Relaxed structures: In2GaN3

In In2GaN3, one In atom in 8 (site 1 of 2) was replaced by Zn, Sn or Hg. All runs used one cell of 24 atoms, in which the atoms and the lattice relaxed.

Zn substituting for In (site 1 of 2) in In2GaN3 (P3m1), 1 in 8, spin-polarized, relaxed in r2SCAN (VASP):
{"group": "P3m1", "cell": {"a": 6.77, "c": 8.396}, "sites": [["Ga", "1c", "2/3", "1/3", 0.9959], ["Ga", "3d", 0.1637, 0.3274, 0.0015], ["In", "1b", "1/3", "2/3", 0.6787], ["In", "3d", 0.3308, 0.1654, 0.6692], ["In", "3d", 0.5006, 0.0012, 0.3237], ["N", "1a", 0, 0, 0.0766], ["N", "1b", "1/3", "2/3", 0.4227], ["N", "1c", "2/3", "1/3", 0.7652], ["N", "3d", 0.1655, 0.3311, 0.771], ["N", "3d", 0.3195, 0.1597, 0.4149], ["N", "3d", 0.5002, 0.0003, 0.0659], ["Zn", "1a", 0, 0, 0.3225]]}

Zn substituting for In (site 1 of 2) in In2GaN3 (P3m1), 1 in 8, spin-polarized, relaxed in PBEsol (VASP):
{"group": "P3m1", "cell": {"a": 6.75, "c": 8.373}, "sites": [["Ga", "1c", "2/3", "1/3", 0.9961], ["Ga", "3d", 0.1637, 0.3274, 0.0018], ["In", "1b", "1/3", "2/3", 0.6784], ["In", "3d", 0.3308, 0.1654, 0.6688], ["In", "3d", 0.5007, 0.0015, 0.3237], ["N", "1a", 0, 0, 0.0769], ["N", "1b", "1/3", "2/3", 0.4227], ["N", "1c", "2/3", "1/3", 0.7653], ["N", "3d", 0.1655, 0.331, 0.7712], ["N", "3d", 0.3185, 0.1593, 0.4147], ["N", "3d", 0.5002, 0.0003, 0.0659], ["Zn", "1a", 0, 0, 0.3221]]}

Sn substituting for In (site 1 of 2) in In2GaN3 (P3m1), 1 in 8, relaxed in r2SCAN (VASP):
{"group": "P3m1", "cell": {"a": 6.858, "c": 8.44}, "sites": [["Ga", "1c", "2/3", "1/3", 0.9962], ["Ga", "3d", 0.1684, 0.3369, 0.9978], ["In", "1b", "1/3", "2/3", 0.6762], ["In", "3d", 0.0023, 0.5011, 0.3224], ["In", "3d", 0.3323, 0.1661, 0.6762], ["N", "1a", 0, 0, 0.0735], ["N", "1b", "1/3", "2/3", 0.4207], ["N", "1c", "2/3", "1/3", 0.766], ["N", "3d", 0.1663, 0.3325, 0.7697], ["N", "3d", 0.3253, 0.1627, 0.4165], ["N", "3d", 0.5002, 0.0004, 0.0651], ["Sn", "1a", 0, 0, 0.3249]]}

Sn substituting for In (site 1 of 2) in In2GaN3 (P3m1), 1 in 8, relaxed in PBEsol (VASP):
{"group": "P3m1", "cell": {"a": 6.839, "c": 8.417}, "sites": [["Ga", "1c", "2/3", "1/3", 0.9962], ["Ga", "3d", 0.1686, 0.3371, 0.998], ["In", "1b", "1/3", "2/3", 0.6759], ["In", "3d", 0.0023, 0.5011, 0.3223], ["In", "3d", 0.3322, 0.1661, 0.676], ["N", "1a", 0, 0, 0.0729], ["N", "1b", "1/3", "2/3", 0.4208], ["N", "1c", "2/3", "1/3", 0.766], ["N", "3d", 0.1663, 0.3326, 0.7698], ["N", "3d", 0.326, 0.163, 0.4168], ["N", "3d", 0.5002, 0.0004, 0.0649], ["Sn", "1a", 0, 0, 0.3248]]}

Hg substituting for In (site 1 of 2) in In2GaN3 (P3m1), 1 in 8, relaxed in r2SCAN (VASP):
{"group": "P3m1", "cell": {"a": 6.822, "c": 8.523}, "sites": [["Ga", "1c", "2/3", "1/3", 0.9994], ["Ga", "3d", 0.1668, 0.3336, 0.9955], ["Hg", "1a", 0, 0, 0.3121], ["In", "1b", "1/3", "2/3", 0.6709], ["In", "3d", 0.0005, 0.5003, 0.3229], ["In", "3d", 0.3341, 0.1671, 0.6772], ["N", "1a", 0, 0, 0.0496], ["N", "1b", "1/3", "2/3", 0.4185], ["N", "1c", "2/3", "1/3", 0.7742], ["N", "3d", 0.0004, 0.5002, 0.0673], ["N", "3d", 0.168, 0.3361, 0.7683], ["N", "3d", 0.3458, 0.1729, 0.4273]]}

Hg substituting for In (site 1 of 2) in In2GaN3 (P3m1), 1 in 8, relaxed in PBEsol (VASP):
{"group": "P3m1", "cell": {"a": 6.8, "c": 8.499}, "sites": [["Ga", "1c", "2/3", "1/3", 0], ["Ga", "3d", 0.1668, 0.3336, 0.9959], ["Hg", "1a", 0, 0, 0.312], ["In", "1b", "1/3", "2/3", 0.6708], ["In", "3d", 0.0004, 0.5002, 0.3228], ["In", "3d", 0.3342, 0.1671, 0.6767], ["N", "1a", 0, 0, 0.0504], ["N", "1b", "1/3", "2/3", 0.4188], ["N", "1c", "2/3", "1/3", 0.7744], ["N", "3d", 0.0004, 0.5002, 0.0673], ["N", "3d", 0.1679, 0.3359, 0.7685], ["N", "3d", 0.3441, 0.1721, 0.4268]]}
